Relaxed structures: MgTaRu2

In MgTaRu2, every Ru atom was replaced by Rh, Os or Ir. Each began in the structure of MgTaRu2, and the atoms and the lattice relaxed within its symmetry.

MgTaRu2 (P4/mmm), relaxed in PBEsol (VASP):
{"group": "P4/mmm", "cell": {"a": 3.115, "c": 6.233}, "sites": [["Mg", "1a", 0, 0, 0], ["Ru", "2h", 0.5, 0.5, 0.2596], ["Ta", "1b", 0, 0, 0.5]]}

MgTaRu2 (P4/mmm), relaxed in optPBE-vdW (VASP):
{"group": "P4/mmm", "cell": {"a": 3.155, "c": 6.297}, "sites": [["Mg", "1a", 0, 0, 0], ["Ru", "2h", 0.5, 0.5, 0.2588], ["Ta", "1b", 0, 0, 0.5]]}

MgTaRu2 (P4/mmm), relaxed in PBEsol+SOC (our DFT code):
{"group": "P4/mmm", "cell": {"a": 3.113, "c": 6.233}, "sites": [["Mg", "1a", 0, 0, 0], ["Ru", "2h", 0.5, 0.5, 0.2598], ["Ta", "1b", 0, 0, 0.5]]}

MgTaRu2 (P4/mmm), relaxed in HISS+SOC (our DFT code):
{"group": "P4/mmm", "cell": {"a": 3.11, "c": 6.25}, "sites": [["Mg", "1a", 0, 0, 0], ["Ru", "2h", 0.5, 0.5, 0.2616], ["Ta", "1b", 0, 0, 0.5]]}

MgTaRu2 (P4/mmm), relaxed in HSE06 (our DFT code):
{"group": "P4/mmm", "cell": {"a": 3.118, "c": 6.256}, "sites": [["Mg", "1a", 0, 0, 0], ["Ru", "2h", 0.5, 0.5, 0.2607], ["Ta", "1b", 0, 0, 0.5]]}

MgTaRu2 (P4/mmm), relaxed in vdW-DF (SIESTA):
{"group": "P4/mmm", "cell": {"a": 3.184, "c": 6.376}, "sites": [["Mg", "1a", 0, 0, 0], ["Ru", "2h", 0.5, 0.5, 0.261], ["Ta", "1b", 0, 0, 0.5]]}

MgTaRh2 (P4/mmm), relaxed in PBEsol (VASP):
{"group": "P4/mmm", "cell": {"a": 3.057, "c": 6.587}, "sites": [["Mg", "1a", 0, 0, 0], ["Rh", "2h", 0.5, 0.5, 0.2602], ["Ta", "1b", 0, 0, 0.5]]}

MgTaRh2 (P4/mmm), relaxed in optPBE-vdW (VASP):
{"group": "P4/mmm", "cell": {"a": 3.147, "c": 6.436}, "sites": [["Mg", "1a", 0, 0, 0], ["Rh", "2h", 0.5, 0.5, 0.2589], ["Ta", "1b", 0, 0, 0.5]]}

MgTaRh2 (P4/mmm), relaxed in PBEsol+SOC (our DFT code) (doubtful: it relaxed to a cell whose proportions differ from the given one's by over 8%):
{"group": "P4/mmm", "cell": {"a": 3.158, "c": 6.161}, "sites": [["Mg", "1a", 0, 0, 0], ["Rh", "2h", 0.5, 0.5, 0.2612], ["Ta", "1b", 0, 0, 0.5]]}

MgTaRh2 (P4/mmm), relaxed in r2SCAN (VASP) (doubtful: it relaxed to a cell whose proportions differ from the given one's by over 8%):
{"group": "P4/mmm", "cell": {"a": 3.188, "c": 6.145}, "sites": [["Mg", "1a", 0, 0, 0], ["Rh", "2h", 0.5, 0.5, 0.2616], ["Ta", "1b", 0, 0, 0.5]]}

MgTaRh2 (P4/mmm), relaxed in HISS+SOC (our DFT code):
{"group": "P4/mmm", "cell": {"a": 3.072, "c": 6.71}, "sites": [["Mg", "1a", 0, 0, 0], ["Rh", "2h", 0.5, 0.5, 0.2743], ["Ta", "1b", 0, 0, 0.5]]}

MgTaRh2 (P4/mmm), relaxed in HSE06 (our DFT code) (doubtful: it relaxed to a cell whose proportions differ from the given one's by over 8%):
{"group": "P4/mmm", "cell": {"a": 3.191, "c": 6.117}, "sites": [["Mg", "1a", 0, 0, 0], ["Rh", "2h", 0.5, 0.5, 0.2649], ["Ta", "1b", 0, 0, 0.5]]}

MgTaRh2 (P4/mmm), relaxed in vdW-DF (SIESTA):
{"group": "P4/mmm", "cell": {"a": 3.177, "c": 6.537}, "sites": [["Mg", "1a", 0, 0, 0], ["Rh", "2h", 0.5, 0.5, 0.2619], ["Ta", "1b", 0, 0, 0.5]]}

MgTaOs2 (P4/mmm), relaxed in optPBE-vdW (VASP):
{"group": "P4/mmm", "cell": {"a": 3.179, "c": 6.273}, "sites": [["Mg", "1a", 0, 0, 0], ["Os", "2h", 0.5, 0.5, 0.2545], ["Ta", "1b", 0, 0, 0.5]]}

MgTaOs2 (P4/mmm), relaxed in PBEsol+SOC (our DFT code):
{"group": "P4/mmm", "cell": {"a": 3.141, "c": 6.196}, "sites": [["Mg", "1a", 0, 0, 0], ["Os", "2h", 0.5, 0.5, 0.255], ["Ta", "1b", 0, 0, 0.5]]}

MgTaOs2 (P4/mmm), relaxed in HISS+SOC (our DFT code):
{"group": "P4/mmm", "cell": {"a": 3.137, "c": 6.204}, "sites": [["Mg", "1a", 0, 0, 0], ["Os", "2h", 0.5, 0.5, 0.2558], ["Ta", "1b", 0, 0, 0.5]]}

MgTaOs2 (P4/mmm), relaxed in HSE06 (our DFT code):
{"group": "P4/mmm", "cell": {"a": 3.14, "c": 6.224}, "sites": [["Mg", "1a", 0, 0, 0], ["Os", "2h", 0.5, 0.5, 0.2554], ["Ta", "1b", 0, 0, 0.5]]}

MgTaOs2 (P4/mmm), relaxed in vdW-DF (SIESTA):
{"group": "P4/mmm", "cell": {"a": 3.202, "c": 6.345}, "sites": [["Mg", "1a", 0, 0, 0], ["Os", "2h", 0.5, 0.5, 0.2566], ["Ta", "1b", 0, 0, 0.5]]}

MgTaIr2 (P4/mmm), unstable to distortion according to a learned potential, relaxed in PBEsol (VASP):
{"group": "P4/mmm", "cell": {"a": 3.214, "c": 6.0}, "sites": [["Ir", "2h", 0.5, 0.5, 0.2553], ["Mg", "1a", 0, 0, 0], ["Ta", "1b", 0, 0, 0.5]]}

MgTaIr2 (P4/mmm), unstable to distortion according to a learned potential, relaxed in optPBE-vdW (VASP):
{"group": "P4/mmm", "cell": {"a": 3.262, "c": 6.053}, "sites": [["Ir", "2h", 0.5, 0.5, 0.2554], ["Mg", "1a", 0, 0, 0], ["Ta", "1b", 0, 0, 0.5]]}

MgTaIr2 (P4/mmm), unstable to distortion according to a learned potential, relaxed in PBEsol+SOC (our DFT code):
{"group": "P4/mmm", "cell": {"a": 3.214, "c": 5.996}, "sites": [["Ir", "2h", 0.5, 0.5, 0.2557], ["Mg", "1a", 0, 0, 0], ["Ta", "1b", 0, 0, 0.5]]}

MgTaIr2 (P4/mmm), unstable to distortion according to a learned potential, relaxed in r2SCAN (VASP):
{"group": "P4/mmm", "cell": {"a": 3.232, "c": 6.013}, "sites": [["Ir", "2h", 0.5, 0.5, 0.2561], ["Mg", "1a", 0, 0, 0], ["Ta", "1b", 0, 0, 0.5]]}

MgTaIr2 (P4/mmm), unstable to distortion according to a learned potential, relaxed in HISS+SOC (our DFT code):
{"group": "P4/mmm", "cell": {"a": 3.215, "c": 5.994}, "sites": [["Ir", "2h", 0.5, 0.5, 0.2586], ["Mg", "1a", 0, 0, 0], ["Ta", "1b", 0, 0, 0.5]]}

MgTaIr2 (P4/mmm), unstable to distortion according to a learned potential, relaxed in HSE06 (our DFT code):
{"group": "P4/mmm", "cell": {"a": 3.225, "c": 6.007}, "sites": [["Ir", "2h", 0.5, 0.5, 0.2584], ["Mg", "1a", 0, 0, 0], ["Ta", "1b", 0, 0, 0.5]]}

MgTaIr2 (P4/mmm), unstable to distortion according to a learned potential, relaxed in vdW-DF (SIESTA):
{"group": "P4/mmm", "cell": {"a": 3.274, "c": 6.141}, "sites": [["Ir", "2h", 0.5, 0.5, 0.2569], ["Mg", "1a", 0, 0, 0], ["Ta", "1b", 0, 0, 0.5]]}
